Hf3ZrS2Se6 (P3m1)

This crystal was derived from Hf3TiS2Se6 (P3m1; itself made from HfSe2 by substitution) by replacing Ti by Zr.

Method
r2SCAN+D3(BJ): meta-GGA DFT (VASP), gave the structure
HSE06+D3(BJ): hybrid DFT (VASP), at the r2SCAN+D3(BJ) geometry
rev-vdW-DF2: plane-wave DFT (VASP), relaxed for itself

Computing times, on virtual CPUs of a shared AMD EPYC server
Method | k-points | One run
r2SCAN+D3(BJ) (VASP) | 10×10×2 | not given
r2SCAN+D3(BJ) (GPAW) | 10×10×2 | 35 min on 8 CPUs
rev-vdW-DF2 (VASP) | 10×10×2 | not given
GLLB-SC (GPAW) | 10×10×2 | 4.1 min on 4 CPUs
r2SCAN0 (VASP) | 6×6×1 | not given
HSE06+D3(BJ) (VASP) | 10×10×2 | not given
One run is the wall time to compute the 12-atom cell from scratch, at fixed geometry with those k-points, plus any analysis of its bands, orbitals and charges, which differs between methods. HSE06+D3(BJ) (VASP) takes its exact exchange from every second k-point along each axis.

The formation energy's elemental references include the S8 molecule.

Structure
The crystal is trigonal (P3m1). Its primitive cell in POSCAR format:
Hf3ZrS2Se6
1.0
3.7241 0 0
-1.862 3.2251 0
0 0 24.4537
S Zr Se Hf
2 1 6 3
Direct
0.6667 0.3333 0.1901
0.6667 0.3333 0.6889
0 0 0.7457
0.3333 0.6667 0.0651
0.6667 0.3333 0.4373
0.3333 0.6667 0.3106
0.3333 0.6667 0.5651
0.6667 0.3333 0.9373
0.3333 0.6667 0.8119
0 0 0.0012
0 0 0.2458
0 0 0.5012

Stability
At 0 K, the machine-learned potential MACE-MPA-0+D3(BJ) finds no imaginary vibration in a supercell of 48 atoms.

Properties
Method | Band gap (eV) | Formation energy (eV/atom) | Volume per atom (Å³) | Harmonic-mean electron mass (m_e)
r2SCAN+D3(BJ) | 0.70 | −1.644 | 24.48 | 0.646
HSE06+D3(BJ) | 1.10 | n/a | n/a | n/a
rev-vdW-DF2 | 0.27 | −1.443 | 24.20 | n/a

In r2SCAN+D3(BJ) the gap is indirect; the valence edge is mainly Se p; the conduction edge is mainly Zr d. r2SCAN0 typically makes a semiconductor's gap 0.7 eV too wide. The hybrid r2SCAN0 in the program VASP disagrees on the band gap, giving 1.98 eV.